Computed properties of Ca2GeO4 (P21/c)

Ca2GeO4 was derived from Ca2SiO4 (P21/c) by replacing Si by Ge.

How was it computed?
PBEsol: plane-wave DFT, gave the structure
PBE0: hybrid DFT, at the PBEsol geometry
MACE-MPA-0: machine-learned potential, relaxed for itself

Computing times, on virtual CPUs of a shared Intel Xeon (Granite Rapids) server
Method | k-points | One run
PBEsol | 4×3×3 | 83 s on 1 CPU
r2SCAN | 4×3×3 | 2 min on 1 CPU
PBE0 | 3×2×2 | 4.6 min on 4 CPUs
MACE-MPA-0 | n/a | under 1 s on 1 CPU
One run is the wall time to compute the 28-atom cell from scratch, at fixed geometry with those k-points, plus any analysis of its bands, orbitals and charges, which differs between methods.

Where are the atoms?
data_Ca2GeO4
_symmetry_space_group_name_H-M 'P21/c'
_symmetry_Int_Tables_number 14
_cell_length_a 5.835
_cell_length_b 8.27
_cell_length_c 9.213
_cell_angle_alpha 90
_cell_angle_beta 117.15
_cell_angle_gamma 90
loop_
_atom_site_label
_atom_site_fract_x
_atom_site_fract_y
_atom_site_fract_z
O1 0.5214 0.1744 0.4416
O2 0.0506 0.3096 0.0369
O3 0.7877 0.0525 0.1275
O4 0.6756 0.4124 0.2884
Ge1 0.2254 0.8148 0.0244
Ca1 0.1533 0.0158 0.3707
Ca2 0.4358 0.1696 0.1441

What does the calculation predict?
Property | PBEsol | PBE0 | MACE-MPA-0
Band gap (eV) | 3.98 | 6.51 | n/a
Formation energy (eV/atom) | −2.611 | n/a | −2.709
Volume per atom (Å³) | 14.13 | n/a | 14.92
Bulk modulus (GPa) | 74 | n/a | 71
Harmonic-mean electron mass (m_e) | 0.440 | n/a | n/a
Shear modulus (GPa) | 35 | n/a | 34

In PBEsol the gap is nearly direct; the valence edge is mainly O p; the conduction edge is mainly O s and O p.

What has been measured?
A sample of this composition has been made, with a cell that fits I41/acd (Chen et al., 2019).

What is known of its stability?
At 0 K, PBEsol finds no imaginary vibration at the zone centre.